Crystal record: InGa3Te4 (I-42m)

InGa3Te4 was derived from InTe (I4/mcm) by replacing 75% of the In by Ga in an ordered pattern.

We optimised the atoms and lattice with plane-wave PBEsol, keeping the symmetry. For comparison we relaxed it with the machine-learned potential MACE-MPA-0 and r2SCAN.

Computing times, on virtual CPUs of a shared Intel Xeon (Granite Rapids) server
Method | k-points | One run
PBEsol | 4×4×4 | 70 s on 1 CPU
r2SCAN | 4×4×4 | 30 s on 1 CPU
MACE-MPA-0 | n/a | under 1 s on 1 CPU
One run is the wall time to compute the 8-atom cell from scratch, at fixed geometry with those k-points, plus any analysis of its bands, orbitals and charges, which differs between methods.

A machine-learned potential finds that this structure, once disturbed, distorts and gains at least 9 meV per atom. Spin-orbit coupling is left out of the properties listed below, though the crystal holds Te.

Band gap (eV): PBEsol gives 0.00, r2SCAN gives 0.48
Formation energy (eV/atom): PBEsol gives −0.186, MACE-MPA-0 gives −0.259, r2SCAN gives −0.243
Volume per atom (Å³): PBEsol gives 27.36, MACE-MPA-0 gives 30.00, r2SCAN gives 29.88
Harmonic-mean electron mass (m_e): r2SCAN gives 0.334
Harmonic-mean hole mass (m_e): r2SCAN gives 0.34

It has no band gap in PBEsol.

At 0 K, PBEsol finds it unstable, with imaginary vibration at the zone centre (down to 58i cm⁻¹).

The crystal is tetragonal (I-42m). Its primitive cell in JSON:
{"lattice_angstrom": [[-4.003, 4.003, 3.4154], [4.003, -4.003, 3.4154], [4.003, 4.003, -3.4154]], "species": ["Ga", "Ga", "Ga", "In", "Te", "Te", "Te", "Te"], "fractional": [[0.75, 0.75, 0.0], [0.25, 0.25, 0.0], [0.25, 0.75, 0.5], [0.75, 0.25, 0.5], [0.6715, 0.1715, 0.8779], [0.2064, 0.3285, 0.5], [0.8285, 0.7064, 0.5], [0.2936, 0.7936, 0.1221]]}

In has 4 Te at 2.81 Å.